Relaxed structures from a DFT study of interstitial Cr in As2Te3 (C2/m)

They can include metastable forms and reference structures, such as a clean host or a free molecule. Learned potentials proposed many of the starting structures, and made any amorphous part.

A periodic cell (As20CrTe30, charge +4), relaxed in r2SCAN+rVV10:
51
Lattice="-0.8559 0 9.9521 7.3066 -10.0542 0.0239 7.3066 10.0542 0.0239" pbc="T T T"
Te 5.303 -5.982 0.319
Te 5.282 -2.014 0.276
Te 12.828 0.039 0.322
Te 5.302 1.957 0.327
Te 5.519 6.001 0.306
As 2.763 -2.014 1.366
As 2.755 1.962 1.362
As 10.064 4.067 1.38
As 10.473 -4.194 1.466
As 10.473 0.176 1.46
Cr 9.469 -2.01 2.249
Te 7.388 8.041 2.64
Te 7.398 -8.001 2.733
Te 7.451 -3.945 2.697
Te 7.453 -0.075 2.698
Te 7.4 3.975 2.72
Te 3.515 -4.05 3.314
Te 3.509 0.028 3.312
Te 10.933 1.971 3.433
Te 3.62 4.061 3.412
Te 11.29 -2.002 3.797
As 8.423 -6.032 4.228
As 1.039 -0.016 4.176
As 8.429 2.015 4.223
As 8.348 6.037 4.192
As 8.167 -2.009 4.322
As 5.151 -2.009 5.718
As 5.306 -6.027 5.763
As 5.306 2.009 5.769
As 12.743 0.024 5.903
As 5.436 6.004 5.878
Te 2.797 2.09 6.519
Te 10.103 3.947 6.535
Te 10.216 -3.967 6.572
Te 2.663 -2.01 6.55
Te 10.214 -0.061 6.565
Te 6.209 -3.968 7.235
Te 6.21 -0.055 7.236
Te 6.289 -7.933 7.389
Te 6.292 3.911 7.394
Te 6.331 8.039 7.399
As 3.518 -3.99 8.496
As 10.822 -2.013 8.548
As 3.516 -0.032 8.502
As 10.906 2.078 8.539
As 3.6 3.957 8.524
Te 8.206 -2.013 9.57
Te 0.973 0.034 9.578
Te 8.285 6 9.595
Te 8.35 -5.838 9.671
Te 8.35 1.824 9.662

A periodic cell (As20CrTe30, charge +4, atomic moments summing to 3.3 μB), relaxed in r2SCAN+rVV10:
51
Lattice="-0.8559 0 9.9521 7.3066 -10.0542 0.0239 7.3066 10.0542 0.0239" pbc="T T T"
Cr 7.306 -4.019 0.023
Te 5.417 -5.996 0.314
Te 5.428 -2.034 0.324
Te 12.706 0.012 0.379
Te 5.406 2.01 0.353
Te 5.431 6.041 0.36
As 2.838 -2.073 1.436
As 10.318 -4.013 1.519
As 10.178 0.102 1.476
As 2.876 1.895 1.452
As 10.138 4.077 1.482
Te 7.462 -8.092 2.7
Te 7.463 0.038 2.717
Te 7.528 4.024 2.733
Te 7.523 8.027 2.716
Te 7.366 -4.027 2.798
Te 3.613 -4.022 3.379
Te 3.636 -0.001 3.378
Te 10.948 2.005 3.404
Te 3.642 3.988 3.419
Te 10.941 -2 3.452
As 8.457 -6.108 4.187
As 8.447 -1.949 4.2
As 1.138 -0.012 4.215
As 8.456 2.009 4.253
As 8.463 6.035 4.291
As 5.298 6.032 5.72
As 5.31 -6.1 5.803
As 5.299 -1.94 5.807
As 12.616 0 5.779
As 5.308 2.025 5.757
Te 10.142 -4.019 6.614
Te 2.81 -1.976 6.559
Te 10.121 0.007 6.619
Te 2.814 2.011 6.604
Te 10.123 4.008 6.58
Te 6.389 -4.018 7.2
Te 6.293 -8.082 7.295
Te 6.292 0.047 7.289
Te 6.237 4.032 7.283
Te 6.242 8.042 7.274
As 3.437 -4.031 8.483
As 10.933 -2.066 8.545
As 3.585 0.111 8.524
As 3.61 4.09 8.534
As 10.881 1.906 8.554
Te 1.053 -0.002 9.618
Te 8.328 6.023 9.645
Te 8.329 -6.008 9.678
Te 8.342 -2.045 9.689
Te 8.356 2.003 9.656

A periodic cell (As20CrTe30, charge +2, atomic moments summing to 3.3 μB), relaxed in r2SCAN+rVV10:
51
Lattice="-0.8559 0 9.9521 7.3066 -10.0542 0.0239 7.3066 10.0542 0.0239" pbc="T T T"
Cr 7.315 -3.943 0.03
Te 5.473 -6.022 0.337
Te 5.372 2.044 0.336
Te 5.4 -1.905 0.414
Te 12.686 0.016 0.393
Te 5.392 5.98 0.363
As 2.782 -2.052 1.358
As 10.111 -0.021 1.36
As 2.888 1.881 1.457
As 10.284 4.108 1.502
As 10.255 -4.095 1.585
Te 7.489 0.124 2.718
Te 7.475 8.011 2.728
Te 7.449 -4.058 2.807
Te 7.581 4.02 2.764
Te 7.533 -8.027 2.907
Te 3.783 4.03 3.34
Te 3.68 -3.95 3.373
Te 10.93 -1.976 3.416
Te 3.634 -0.016 3.375
Te 11.113 2.062 3.508
As 8.419 -1.95 4.152
As 1.159 -0.073 4.238
As 8.565 2.037 4.278
As 8.503 6.049 4.261
As 8.751 -6.249 4.489
As 5.002 -6.249 5.514
As 5.2 2.037 5.727
As 5.26 6.051 5.743
As 5.344 -1.949 5.849
As 12.597 -0.077 5.767
Te 2.652 2.069 6.486
Te 10.082 -3.956 6.629
Te 2.831 -1.973 6.58
Te 10.121 -0.018 6.626
Te 9.97 4.031 6.661
Te 6.226 -8.029 7.091
Te 6.305 -4.057 7.203
Te 6.187 4.022 7.239
Te 6.27 0.12 7.286
Te 6.28 8.006 7.286
As 3.506 -4.088 8.411
As 10.862 1.877 8.541
As 3.484 4.095 8.502
As 10.968 -2.058 8.643
As 3.644 -0.02 8.646
Te 8.347 -1.902 9.585
Te 1.065 0.016 9.606
Te 8.369 5.982 9.638
Te 8.297 -6.031 9.655
Te 8.384 2.042 9.667

A periodic cell (As20CrTe30, atomic moments summing to 3.2 μB), relaxed in r2SCAN+rVV10:
51
Lattice="-0.8559 0 9.9521 7.3066 -10.0542 0.0239 7.3066 10.0542 0.0239" pbc="T T T"
Te 5.505 -2.014 0.334
Te 5.409 2.029 0.311
Te 5.409 -6.055 0.365
Te 12.79 0.063 0.359
Te 5.262 6.04 0.381
As 9.991 -3.998 1.128
As 10.145 3.987 1.301
As 2.884 1.902 1.426
As 2.968 -2.101 1.486
As 10.397 -0.033 1.691
Te 7.562 0.034 2.707
Te 7.482 3.992 2.714
Te 7.666 8.093 2.726
Te 7.058 -4.042 2.904
Te 7.641 -8.036 2.956
Te 3.868 0.02 3.329
Te 11.496 -1.921 3.375
Te 3.916 4.004 3.437
Te 3.66 -4.036 3.481
Te 11.026 2.047 3.458
Cr 9.674 -3.775 3.732
As 8.498 2.016 4.239
As 8.449 6.009 4.214
As 7.85 -2.066 4.345
As 1.414 -0.024 4.304
As 8.857 -6.217 4.559
As 12.366 -0.07 5.561
As 5.077 2.053 5.712
As 5.224 6.013 5.737
As 5.401 -6.052 5.814
As 5.198 -2.03 5.753
Te 10.008 -3.926 6.541
Te 2.591 1.973 6.648
Te 10.184 4.037 6.595
Te 2.706 -2.002 6.706
Te 9.99 0.009 6.668
Te 6.204 8.103 7.102
Te 6.291 -8.109 7.21
Te 6.166 0.052 7.177
Te 6.185 4.001 7.227
Te 6.334 -3.974 7.283
As 10.89 1.997 8.526
As 3.685 -4.047 8.6
As 10.915 -1.86 8.604
As 3.552 -0.126 8.582
As 3.57 3.961 8.617
Te 8.285 -6.127 9.603
Te 8.37 -1.86 9.64
Te 8.394 2.013 9.64
Te 1.058 -0.043 9.693
Te 8.423 6.046 9.65

A periodic cell (As20CrTe30, charge -2), relaxed in r2SCAN+rVV10:
51
Lattice="-0.8559 0 9.9521 7.3066 -10.0542 0.0239 7.3066 10.0542 0.0239" pbc="T T T"
Te 5.448 -6.069 0.333
Te 5.549 -2.008 0.327
Te 12.742 0.046 0.351
Te 5.407 2.017 0.37
Te 5.121 6.054 0.553
As 10.23 4.036 1.312
As 9.879 -3.974 1.356
As 2.976 -2.075 1.42
As 10.23 0.155 1.528
As 2.897 1.878 1.498
Te 7.609 8.143 2.537
Te 7.423 4.031 2.575
Te 7.568 -7.974 2.848
Te 7.497 0.049 2.753
Te 6.946 -3.959 2.87
Te 3.733 -0.019 3.393
Te 10.938 2.024 3.445
Te 3.534 -4.027 3.523
Te 11.464 -2.127 3.478
Te 3.955 3.943 3.606
Cr 9.518 -3.894 3.684
As 8.293 6.057 4.105
As 1.212 0.007 4.196
As 8.396 2.089 4.17
As 8.047 -2.163 4.354
As 8.804 -6.071 4.488
As 12.282 -0.417 5.42
As 5.622 -6.081 5.826
As 5.537 -1.979 5.811
As 5.037 2.181 5.769
As 5.272 6.001 5.771
Te 9.997 -3.945 6.413
Te 10.365 4.014 6.5
Te 2.943 -1.987 6.607
Te 9.978 -0.05 6.646
Te 2.589 1.991 6.772
Te 6.208 8.051 7.192
Te 6.37 -8.142 7.31
Te 6.485 -4.016 7.315
Te 6.366 0.07 7.294
Te 6.176 3.994 7.342
As 11.053 2.02 8.441
As 3.788 -3.972 8.525
As 3.644 -0.072 8.522
As 10.805 -1.876 8.624
As 3.504 3.954 8.726
Te 8.482 6.044 9.547
Te 8.231 -1.923 9.634
Te 8.432 2.012 9.646
Te 1.127 -0.039 9.665
Te 8.239 -6.053 9.763

A periodic cell (As20CrTe30, charge -2, atomic moments summing to 2.2 μB), relaxed in r2SCAN+rVV10:
51
Lattice="-0.8559 0 9.9521 7.3066 -10.0542 0.0239 7.3066 10.0542 0.0239" pbc="T T T"
Cr 7.908 -4.001 0.36
Te 5.54 -2.027 0.397
Te 12.687 -0.02 0.42
Te 5.375 2.035 0.36
Te 5.149 6.043 0.363
Te 5.533 -6.04 0.457
As 2.967 -2.126 1.328
As 10.26 4.102 1.345
As 10.158 0.193 1.428
As 2.862 1.82 1.413
As 10.02 -4.024 1.617
Te 7.431 0.116 2.735
Te 7.406 4.082 2.672
Te 7.456 7.978 2.711
Te 7.482 -8.185 2.834
Te 7.358 -3.994 3.123
Te 3.621 -4.037 3.433
Te 10.958 -1.988 3.443
Te 3.677 -0.096 3.418
Te 3.658 4.014 3.419
Te 10.884 2.094 3.453
As 1.19 -0.153 4.224
As 8.382 2.123 4.199
As 8.416 6.006 4.199
As 8.521 -6.275 4.347
As 8.465 -1.812 4.279
As 12.335 -0.245 5.508
As 4.978 2.272 5.469
As 5.095 6.043 5.728
As 5.592 -6.144 5.923
As 5.516 -1.868 5.853
Te 3.025 -2.046 6.599
Te 10.022 0.06 6.635
Te 2.645 1.968 6.586
Te 10.38 4.021 6.604
Te 9.906 -4.001 6.659
Te 6.269 0.221 7.144
Te 6.121 4.041 7.125
Te 6.146 8.032 7.135
Te 6.329 -8.246 7.239
Te 6.467 -4.022 7.498
As 3.768 -4.016 8.483
As 3.725 0.073 8.493
As 11.074 1.937 8.548
As 10.72 -2.012 8.576
As 3.416 4.058 8.579
Te 8.176 -6.348 9.537
Te 8.156 -1.671 9.473
Te 8.469 6.028 9.511
Te 1.127 -0.085 9.593
Te 8.448 2.093 9.592

A periodic cell (As20CrTe30, charge -2, atomic moments summing to 3.3 μB), relaxed in r2SCAN+rVV10:
51
Lattice="-0.8559 0 9.9521 7.3066 -10.0542 0.0239 7.3066 10.0542 0.0239" pbc="T T T"
Te 5.523 -2.07 0.34
Te 5.505 -6.104 0.428
Cr 7.839 -3.727 0.362
Te 5.448 2.031 0.363
Te 5.188 6.091 0.431
Te 12.607 -0.009 0.452
As 2.92 -2.138 1.273
As 10.032 0.099 1.339
As 2.939 1.811 1.438
As 10.28 4.025 1.46
As 9.936 -4.05 1.691
Te 7.411 4.098 2.642
Te 7.289 0.112 2.66
Te 7.466 7.961 2.72
Te 7.507 -8.234 2.807
Te 7.375 -4.077 3.109
Te 3.644 -4.06 3.42
Te 10.711 -1.957 3.385
Te 3.716 -0.122 3.423
Te 10.809 1.995 3.416
Te 3.653 3.962 3.517
As 8.301 2.086 4.142
As 8.241 -1.754 4.23
As 1.212 -0.193 4.217
As 8.441 5.981 4.193
As 8.488 -6.42 4.36
As 4.867 2.21 5.386
As 5.233 6.127 5.738
As 5.444 -6.137 5.855
As 5.491 -1.92 5.853
As 12.778 -0.065 5.877
Te 10.262 0.011 6.497
Te 2.993 -2.052 6.598
Te 10.273 3.984 6.605
Te 10.041 -3.982 6.651
Te 2.604 1.96 6.651
Te 6.159 4.003 6.967
Te 6.267 0.225 7.071
Te 6.367 7.956 7.348
Te 6.349 -8.111 7.39
Te 6.438 -4.082 7.37
As 3.774 0.142 8.438
As 3.716 -4.015 8.488
As 10.819 -2.023 8.58
As 10.934 1.986 8.611
As 3.515 4.153 8.643
Te 8.208 -1.627 9.239
Te 8.45 5.985 9.532
Te 1.161 -0.04 9.604
Te 8.358 2.115 9.566
Te 8.298 -6.171 9.69

A periodic cell (As20CrTe30, charge -4), relaxed in r2SCAN+rVV10:
51
Lattice="-0.8559 0 9.9521 7.3066 -10.0542 0.0239 7.3066 10.0542 0.0239" pbc="T T T"
Te 5.42 -6.059 0.392
Te 5.468 2.019 0.391
Te 5.496 -2.03 0.508
Te 12.822 -0.076 0.466
Te 5.567 6.126 0.452
Cr 10.868 -2.047 0.767
As 2.953 -2.01 1.319
As 2.905 1.974 1.41
As 10.155 4.045 1.458
As 10.098 -4.1 1.592
As 10.111 0.038 1.577
Te 7.511 -8.027 2.737
Te 7.468 3.995 2.711
Te 7.38 8.067 2.688
Te 7.582 -3.985 2.893
Te 7.583 -0.051 2.908
Te 3.548 -3.984 3.418
Te 3.613 -0.038 3.399
Te 11.16 -2.012 3.471
Te 11.082 2.143 3.488
Te 3.791 3.901 3.512
As 1.126 -0.029 4.175
As 8.358 6.055 4.177
As 8.651 -6.12 4.345
As 8.61 -2.022 4.437
As 8.664 2.056 4.369
As 5.086 -6.143 5.587
As 5.113 2.148 5.599
As 12.458 -0.001 5.671
As 5.185 6.068 5.681
As 5.576 -2.027 5.851
Te 9.995 -4.125 6.54
Te 3.023 -2.015 6.549
Te 9.942 0.142 6.462
Te 2.779 1.977 6.701
Te 10.054 4.064 6.719
Te 6.245 -8.038 7.126
Te 6.279 4.037 7.144
Te 6.185 8.076 7.132
Te 6.418 -4.181 7.209
Te 6.427 0.112 7.222
As 10.408 -1.997 8.417
As 3.714 -4.072 8.491
As 3.729 0.043 8.451
As 10.97 1.917 8.783
As 3.74 4.147 8.806
Te 7.845 -2.044 9.244
Te 1.18 0.002 9.512
Te 8.471 6.065 9.519
Te 8.403 -5.955 9.685
Te 8.364 1.93 9.688

A periodic cell (As20CrTe30, charge -1, atomic moments summing to 2.6 μB), relaxed in r2SCAN+rVV10:
51
Lattice="-0.8559 0 9.9521 7.3066 -10.0542 0.0239 7.3066 10.0542 0.0239" pbc="T T T"
Te 5.387 -6.074 0.359
Te 5.475 -1.969 0.378
Te 12.781 0.059 0.367
Te 5.438 2.024 0.352
Te 5.346 6.026 0.413
As 10.042 -4.008 1.155
As 10.133 3.993 1.3
As 2.947 -2.041 1.468
As 2.919 1.937 1.488
As 10.384 -0.092 1.733
Te 6.939 -3.948 2.676
Te 7.542 0.034 2.727
Te 7.454 3.987 2.71
Te 7.549 8.099 2.675
Te 7.597 -7.98 2.85
Te 11.264 -1.964 3.441
Te 3.747 0 3.372
Te 3.574 -4.021 3.458
Te 11.004 2.041 3.453
Te 3.848 3.944 3.512
Cr 9.454 -3.908 3.668
As 1.248 -0.024 4.219
As 8.487 2.028 4.247
As 8.388 6.035 4.196
As 7.774 -2.128 4.303
As 8.74 -6.205 4.527
As 12.464 -0.026 5.644
As 5.289 6.011 5.746
As 5.481 -6.052 5.811
As 5.307 -2.023 5.825
As 5.22 2.057 5.798
Te 10.056 -3.953 6.446
Te 10.262 4.052 6.553
Te 2.77 -1.988 6.678
Te 10.037 -0.015 6.662
Te 2.761 1.96 6.68
Te 6.265 8.089 7.126
Te 6.335 -8.145 7.215
Te 6.408 -4.008 7.31
Te 6.294 -0.017 7.277
Te 6.286 4.052 7.256
As 3.538 -0.053 8.533
As 10.822 2.001 8.49
As 3.703 -4.004 8.62
As 3.636 3.945 8.64
As 10.963 -1.876 8.654
Te 8.351 -6.119 9.626
Te 1.059 0.009 9.649
Te 8.352 2.035 9.575
Te 8.433 6.065 9.631
Te 8.396 -1.895 9.659

A periodic cell (As20CrTe30, charge +1, atomic moments summing to 1.3 μB), relaxed in r2SCAN+rVV10:
51
Lattice="-0.8559 0 9.9521 7.3066 -10.0542 0.0239 7.3066 10.0542 0.0239" pbc="T T T"
Te 5.403 -6.064 0.348
Te 5.429 -2.011 0.376
Te 12.753 0.062 0.378
Te 5.415 1.991 0.371
Te 5.366 6.043 0.411
As 10.125 -3.961 1.134
As 2.906 -2.066 1.442
As 10.182 4.011 1.395
As 10.269 0.01 1.546
As 2.874 1.909 1.464
Te 7.066 -3.956 2.688
Te 7.498 0.024 2.709
Te 7.471 3.997 2.719
Te 7.501 8.037 2.702
Te 7.574 -7.969 2.833
Te 3.61 -4.033 3.443
Te 3.68 0.014 3.387
Te 10.972 1.988 3.432
Te 11.237 -1.927 3.465
Te 3.856 3.955 3.5
Cr 9.568 -3.898 3.609
As 1.167 -0.029 4.206
As 8.463 2.014 4.229
As 8.422 6.021 4.235
As 7.858 -2.108 4.297
As 8.76 -6.195 4.513
As 5.376 -6.057 5.764
As 5.282 -2.001 5.778
As 12.63 -0.015 5.772
As 5.213 2.038 5.806
As 5.334 6.017 5.769
Te 10.076 -3.955 6.378
Te 10.144 -0.029 6.647
Te 10.179 4.025 6.571
Te 2.758 -1.997 6.651
Te 2.755 1.983 6.725
Te 6.348 -4.015 7.216
Te 6.319 -8.046 7.285
Te 6.284 -0.019 7.29
Te 6.257 4.023 7.29
Te 6.281 8.044 7.272
As 3.546 -0.069 8.543
As 10.853 2.041 8.53
As 3.678 -4.012 8.577
As 10.977 -1.846 8.606
As 3.633 3.9 8.641
Te 8.384 -1.928 9.605
Te 1.047 -0.019 9.645
Te 8.367 2.031 9.629
Te 8.368 -6.03 9.673
Te 8.434 6.025 9.659

A periodic cell (As20CrTe30, charge +1, atomic moments summing to 2.7 μB), relaxed in r2SCAN+rVV10:
51
Lattice="-0.8559 0 9.9521 7.3066 -10.0542 0.0239 7.3066 10.0542 0.0239" pbc="T T T"
Cr 7.327 -3.96 0.032
Te 5.501 -6.042 0.33
Te 5.447 -1.879 0.382
Te 12.688 -0.013 0.399
Te 5.345 2.049 0.357
Te 5.337 5.998 0.403
As 2.876 -2.075 1.345
As 10.29 4.107 1.449
As 10.17 0.069 1.465
As 2.855 1.872 1.455
As 10.192 -4.071 1.59
Te 7.475 0.147 2.74
Te 7.56 4.051 2.721
Te 7.454 7.985 2.69
Te 7.434 -8.128 2.765
Te 7.357 -4.003 2.825
Te 3.675 -3.968 3.382
Te 10.893 -1.978 3.427
Te 3.616 -0.023 3.39
Te 3.609 4.015 3.388
Te 11.068 2.057 3.46
As 8.391 -1.89 4.182
As 1.117 -0.111 4.185
As 8.483 6.044 4.217
As 8.457 -6.214 4.254
As 8.548 2.086 4.256
As 5.239 -6.283 5.68
As 12.619 -0.132 5.807
As 5.244 2.069 5.755
As 5.27 6.03 5.788
As 5.41 -1.892 5.856
Te 2.731 2.066 6.54
Te 10.078 -3.983 6.62
Te 2.891 -1.971 6.563
Te 10.121 -0.021 6.617
Te 10.127 4.017 6.622
Te 6.303 -8.132 7.198
Te 6.382 -4.013 7.204
Te 6.306 0.152 7.307
Te 6.22 4.041 7.282
Te 6.276 7.976 7.324
As 3.589 -4.059 8.399
As 3.598 0.052 8.55
As 10.889 1.866 8.54
As 3.486 4.067 8.55
As 10.861 -2.097 8.645
Te 8.276 -6.071 9.644
Te 8.296 -1.882 9.642
Te 1.063 -0.01 9.591
Te 8.425 6.002 9.6
Te 8.412 2.049 9.653

A periodic cell (As20CrTe30, charge +1, atomic moments summing to 3.9 μB), relaxed in r2SCAN+rVV10:
51
Lattice="-0.8559 0 9.9521 7.3066 -10.0542 0.0239 7.3066 10.0542 0.0239" pbc="T T T"
Te 5.441 -6.075 0.375
Te 5.42 -1.897 0.418
Te 12.675 -0.004 0.404
Te 5.382 2.042 0.37
Te 5.378 6.002 0.391
As 2.84 -2.032 1.379
As 10.122 -0.007 1.409
As 2.875 1.92 1.442
As 10.22 -4.082 1.534
As 10.249 4.06 1.509
Te 7.439 0.077 2.715
Te 7.513 4.037 2.736
Te 7.445 8.023 2.693
Te 7.444 -8.037 2.769
Te 7.442 -4.049 2.831
Te 3.651 -3.972 3.396
Te 10.912 -1.989 3.42
Te 3.596 -0.002 3.408
Te 3.655 4.029 3.378
Te 11.006 2.043 3.47
As 8.423 -1.945 4.211
As 1.102 -0.039 4.191
As 8.496 2.034 4.241
As 8.464 6.054 4.23
As 8.526 -6.133 4.315
As 5.165 -6.154 5.634
As 5.355 -1.942 5.798
As 12.619 -0.045 5.801
As 5.298 2.026 5.788
As 5.306 6.039 5.776
Te 10.122 -3.993 6.613
Te 2.859 -1.983 6.586
Te 10.132 -0.016 6.617
Te 2.793 2.036 6.566
Te 10.063 4.039 6.644
Te 6.35 -4.067 7.078
Te 6.281 -8.04 7.189
Te 6.337 0.075 7.322
Te 6.27 4.036 7.286
Te 6.312 8.021 7.291
As 3.54 -4.079 8.465
As 3.537 4.042 8.522
As 10.942 -2.072 8.63
As 3.637 0.027 8.572
As 10.866 1.893 8.55
Te 8.316 -6.05 9.628
Te 8.344 -1.951 9.613
Te 1.087 0.004 9.592
Te 8.406 6.009 9.628
Te 8.376 2.032 9.658
Cr 6.391 -3.979 9.938

A periodic cell (As20CrTe30, charge +3, atomic moments summing to 2.6 μB), relaxed in r2SCAN+rVV10:
51
Lattice="-0.8559 0 9.9521 7.3066 -10.0542 0.0239 7.3066 10.0542 0.0239" pbc="T T T"
Te 5.323 -2.005 0.318
Te 12.812 0.043 0.322
Te 5.501 5.991 0.3
Te 5.354 -5.868 0.392
Te 5.358 1.848 0.396
As 2.77 1.915 1.322
As 10.074 4.118 1.342
As 10.415 -4.307 1.367
As 2.79 -2.008 1.415
As 10.42 0.278 1.368
Cr 9.358 -2.018 2.006
Te 7.37 -8.028 2.628
Te 7.375 4.007 2.634
Te 7.4 8.044 2.687
Te 7.542 -3.774 3.117
Te 7.551 -0.25 3.117
Te 3.521 -4.053 3.377
Te 3.512 0.032 3.381
Te 10.94 1.986 3.371
Te 3.622 4.047 3.354
Te 11.469 -2.009 3.708
As 8.422 -6.066 4.18
As 1.012 0.044 4.153
As 8.437 2.048 4.182
As 8.33 5.99 4.177
As 8.993 -2.009 4.863
As 5.247 -6.018 5.723
As 5.127 -2.014 5.663
As 5.262 1.996 5.727
As 5.231 6.055 5.737
As 12.535 -0.017 5.757
Te 2.663 -2.01 6.574
Te 2.77 2.065 6.554
Te 10.065 3.966 6.589
Te 10.051 -4.072 6.673
Te 10.047 0.047 6.673
Te 6.189 -3.97 7.185
Te 6.196 -0.059 7.184
Te 6.246 -7.955 7.267
Te 6.255 3.934 7.273
Te 6.17 8.048 7.271
As 10.661 -2.013 8.439
As 3.527 -3.944 8.5
As 3.528 -0.072 8.495
As 3.748 3.82 8.63
As 11.052 2.208 8.66
Te 8.07 -2.012 9.351
Te 8.394 -5.987 9.633
Te 0.986 -0.017 9.572
Te 8.396 1.96 9.634
Te 8.294 6.051 9.597

A periodic cell (As20CrTe30, charge -3, atomic moments summing to 1.4 μB), relaxed in r2SCAN+rVV10:
51
Lattice="-0.8559 0 9.9521 7.3066 -10.0542 0.0239 7.3066 10.0542 0.0239" pbc="T T T"
Te 5.363 2.057 0.335
Te 5.383 -6.063 0.359
Te 5.54 -1.993 0.427
Te 12.778 0.084 0.404
Te 5.258 6.023 0.476
As 9.977 -4.065 1.212
As 10.085 4.035 1.27
As 2.757 1.973 1.374
As 2.982 -2.003 1.476
As 10.345 -0.082 1.785
Te 7.541 8.147 2.579
Te 7.028 -4.052 2.694
Te 7.451 4.01 2.692
Te 7.533 0.01 2.81
Te 7.571 -7.881 2.886
Te 3.671 0.066 3.327
Te 11.322 -1.967 3.425
Te 3.556 -4.009 3.481
Te 10.986 2.058 3.491
Te 3.887 3.968 3.515
Cr 9.531 -3.867 3.658
As 8.335 6.107 4.114
As 1.179 0.014 4.157
As 8.456 2.047 4.229
As 7.821 -2.24 4.334
As 8.823 -6.069 4.638
As 12.292 -0.085 5.531
As 5.311 -2.082 5.818
As 5.351 2.076 5.829
As 5.355 5.993 5.786
As 5.552 -6.108 5.881
Te 10.05 -3.932 6.369
Te 2.881 1.907 6.61
Te 10.319 4.058 6.565
Te 2.801 -1.99 6.676
Te 9.953 -0.038 6.703
Te 6.228 8.156 7.075
Te 6.417 -8.193 7.245
Te 6.322 -0.072 7.258
Te 6.354 4.078 7.343
Te 6.442 -4.003 7.358
As 3.63 -0.061 8.537
As 10.854 2.004 8.498
As 3.747 -4.023 8.629
As 3.509 3.91 8.594
As 10.962 -1.861 8.748
Te 8.17 -6.258 9.364
Te 1.095 -0.017 9.625
Te 8.367 2.014 9.603
Te 8.427 6.09 9.61
Te 8.398 -1.92 9.743

A periodic cell (As20CrTe30, charge -4), relaxed in r2SCAN+rVV10:
51
Lattice="-0.8559 0 9.9521 7.3066 -10.0542 0.0239 7.3066 10.0542 0.0239" pbc="T T T"
Te 5.596 -1.975 0.256
Te 5.595 -6.093 0.398
Te 5.478 1.948 0.382
Te 12.551 0.011 0.517
Te 4.504 6.032 0.856
As 2.883 -2.08 1.331
As 2.853 1.788 1.306
As 9.094 -4.226 1.427
Cr 7.883 -2.128 1.597
As 10.117 4.049 1.551
As 9.373 -0.234 1.911
Te 7.497 8.002 2.168
Te 7.601 3.93 2.633
Te 7.461 -8.054 2.667
Te 7.021 0.041 2.954
Te 6.377 -3.772 3.194
Te 3.45 0.015 3.333
Te 4.361 4.035 3.438
Te 3.216 -3.935 3.491
Te 11.395 2.083 3.506
As 9.159 -5.191 3.721
Te 11.646 -1.998 3.673
As 9.05 -2.631 3.884
As 0.877 -0.088 3.953
As 7.9 6.121 4.021
As 9.199 2.092 4.967
As 5.34 -6.29 5.573
As 5.926 -2.031 5.721
As 12.451 -0.141 5.664
As 5.415 2.371 5.713
As 5.151 6.153 5.774
Te 3.369 -1.928 6.257
Te 2.877 2.105 6.545
Te 10.117 4.077 6.523
Te 9.901 -0.035 6.567
Te 9.981 -4.086 6.749
Te 6.399 -8.134 7.144
Te 6.546 -4.205 7.212
Te 6.56 0.366 7.303
Te 6.214 8.086 7.26
Te 6.356 4.198 7.365
As 3.854 0.083 8.322
As 4.028 -4.111 8.644
As 3.325 4.05 8.649
As 10.823 1.888 8.795
As 10.655 -2.038 8.998
Te 7.948 -1.847 9.214
Te 8.003 -6.217 9.446
Te 1.197 -0.015 9.42
Te 8.588 5.983 9.545
Te 8.253 1.96 9.805

A periodic cell (As20CrTe30, charge +2, atomic moments summing to 3.3 μB), relaxed in r2SCAN+rVV10:
51
Lattice="-0.8559 0 9.9521 7.3066 -10.0542 0.0239 7.3066 10.0542 0.0239" pbc="T T T"
Te 5.483 -2.042 0.318
Te 12.685 -0.054 0.373
Te 5.387 1.989 0.38
Te 5.373 6.084 0.389
Te 5.415 -6.177 0.462
As 2.781 2.042 1.306
As 2.962 -2.139 1.422
As 10.078 4.081 1.376
As 10.202 0.159 1.481
As 10.178 -3.909 1.649
Te 7.486 4.074 2.725
Te 7.501 -8.21 2.752
Te 7.455 -4.008 2.787
Te 7.598 8.04 2.809
Te 7.545 0.004 2.95
Te 3.704 -4.106 3.344
Te 11.098 -2.011 3.385
Te 10.955 2.036 3.387
Te 3.59 3.984 3.398
Te 3.857 -0.038 3.491
As 8.387 -6.108 4.15
As 1.298 -0.039 4.279
As 8.483 2.118 4.283
As 8.542 6.011 4.288
As 8.802 -1.694 4.595
As 4.955 -1.689 5.403
As 12.457 -0.042 5.727
As 5.277 2.119 5.717
As 5.214 6.012 5.711
As 5.373 -6.107 5.854
Te 9.898 -0.038 6.515
Te 2.661 -2.009 6.618
Te 2.803 2.037 6.61
Te 10.17 3.985 6.605
Te 10.052 -4.111 6.658
Te 6.213 0.006 7.053
Te 6.261 -8.212 7.248
Te 6.308 -4.008 7.212
Te 6.151 8.035 7.2
Te 6.279 4.075 7.267
As 3.581 -3.9 8.358
As 3.565 0.155 8.52
As 10.784 -2.151 8.576
As 3.686 4.074 8.627
As 10.983 2.045 8.696
Te 8.352 -6.179 9.546
Te 1.075 -0.053 9.629
Te 8.379 1.993 9.623
Te 8.385 6.086 9.609
Te 8.263 -2.05 9.688
Cr 6.45 -4.172 9.973
